Relaxed structures: MgCdZnSe3

In MgCdZnSe3 at 6 GPa, every Cd atom was replaced by Hg or Pb. Each began in the structure of MgCdZnSe3, and the atoms and the lattice relaxed at 6 GPa within its symmetry.

MgCdZnSe3 (P63mc), at 6 GPa, relaxed in LDA (SIESTA):
{"group": "P6_3mc", "cell": {"a": 4.017, "c": 19.851}, "sites": [["Cd", "2b", "1/3", "2/3", 0.0006], ["Mg", "2b", "1/3", "2/3", 0.6699], ["Se", "2b", "1/3", "2/3", 0.1283], ["Se", "2b", "1/3", "2/3", 0.4504], ["Se", "2b", "1/3", "2/3", 0.7954], ["Zn", "2b", "1/3", "2/3", 0.3305]]}

MgHgZnSe3 (P63mc), at 6 GPa, relaxed in HSE06 (VASP) (doubtful: two programs disagree under PBEsol):
{"group": "P6_3mc", "cell": {"a": 4.069, "c": 20.065}, "sites": [["Hg", "2b", "1/3", "2/3", 0.0018], ["Mg", "2b", "1/3", "2/3", 0.6699], ["Se", "2b", "1/3", "2/3", 0.1301], ["Se", "2b", "1/3", "2/3", 0.4493], ["Se", "2b", "1/3", "2/3", 0.7945], ["Zn", "2b", "1/3", "2/3", 0.3294]]}

MgHgZnSe3 (P63mc), at 6 GPa, relaxed in PBEsol (GPAW) (doubtful: two programs disagree under PBEsol):
{"group": "P6_3mc", "cell": {"a": 4.037, "c": 20.002}, "sites": [["Hg", "2b", "1/3", "2/3", 0.0018], ["Mg", "2b", "1/3", "2/3", 0.6705], ["Se", "2b", "1/3", "2/3", 0.1296], ["Se", "2b", "1/3", "2/3", 0.4483], ["Se", "2b", "1/3", "2/3", 0.7955], ["Zn", "2b", "1/3", "2/3", 0.3293]]}

MgHgZnSe3 (P63mc), at 6 GPa, relaxed in r2SCAN (VASP) (doubtful: two programs disagree under PBEsol):
{"group": "P6_3mc", "cell": {"a": 4.053, "c": 20.123}, "sites": [["Hg", "2b", "1/3", "2/3", 0.0024], ["Mg", "2b", "1/3", "2/3", 0.6703], ["Se", "2b", "1/3", "2/3", 0.1302], ["Se", "2b", "1/3", "2/3", 0.4482], ["Se", "2b", "1/3", "2/3", 0.7945], ["Zn", "2b", "1/3", "2/3", 0.3293]]}

MgHgZnSe3 (P63mc), at 6 GPa, relaxed in LDA (SIESTA):
{"group": "P6_3mc", "cell": {"a": 4.036, "c": 19.881}, "sites": [["Hg", "2b", "1/3", "2/3", 0.0016], ["Mg", "2b", "1/3", "2/3", 0.6703], ["Se", "2b", "1/3", "2/3", 0.1299], ["Se", "2b", "1/3", "2/3", 0.4489], ["Se", "2b", "1/3", "2/3", 0.7954], ["Zn", "2b", "1/3", "2/3", 0.3289]]}

MgPbZnSe3 (P63mc), at 6 GPa, relaxed in HSE06 (VASP):
{"group": "P6_3mc", "cell": {"a": 3.999, "c": 22.296}, "sites": [["Mg", "2b", "1/3", "2/3", 0.6796], ["Pb", "2b", "1/3", "2/3", 0.0039], ["Se", "2b", "1/3", "2/3", 0.1408], ["Se", "2b", "1/3", "2/3", 0.4336], ["Se", "2b", "1/3", "2/3", 0.7936], ["Zn", "2b", "1/3", "2/3", 0.3235]]}

MgPbZnSe3 (P63mc), at 6 GPa, relaxed in PBEsol (GPAW):
{"group": "P6_3mc", "cell": {"a": 3.951, "c": 22.245}, "sites": [["Mg", "2b", "1/3", "2/3", 0.6801], ["Pb", "2b", "1/3", "2/3", 0.0043], ["Se", "2b", "1/3", "2/3", 0.139], ["Se", "2b", "1/3", "2/3", 0.4329], ["Se", "2b", "1/3", "2/3", 0.7941], ["Zn", "2b", "1/3", "2/3", 0.3245]]}

MgPbZnSe3 (P63mc), at 6 GPa, relaxed in r2SCAN (VASP):
{"group": "P6_3mc", "cell": {"a": 3.984, "c": 22.318}, "sites": [["Mg", "2b", "1/3", "2/3", 0.6798], ["Pb", "2b", "1/3", "2/3", 0.0041], ["Se", "2b", "1/3", "2/3", 0.1409], ["Se", "2b", "1/3", "2/3", 0.4328], ["Se", "2b", "1/3", "2/3", 0.7937], ["Zn", "2b", "1/3", "2/3", 0.3237]]}

MgPbZnSe3 (P63mc), at 6 GPa, relaxed in LDA (SIESTA):
{"group": "P6_3mc", "cell": {"a": 3.953, "c": 22.201}, "sites": [["Mg", "2b", "1/3", "2/3", 0.6798], ["Pb", "2b", "1/3", "2/3", 0.0052], ["Se", "2b", "1/3", "2/3", 0.1392], ["Se", "2b", "1/3", "2/3", 0.433], ["Se", "2b", "1/3", "2/3", 0.7934], ["Zn", "2b", "1/3", "2/3", 0.3243]]}
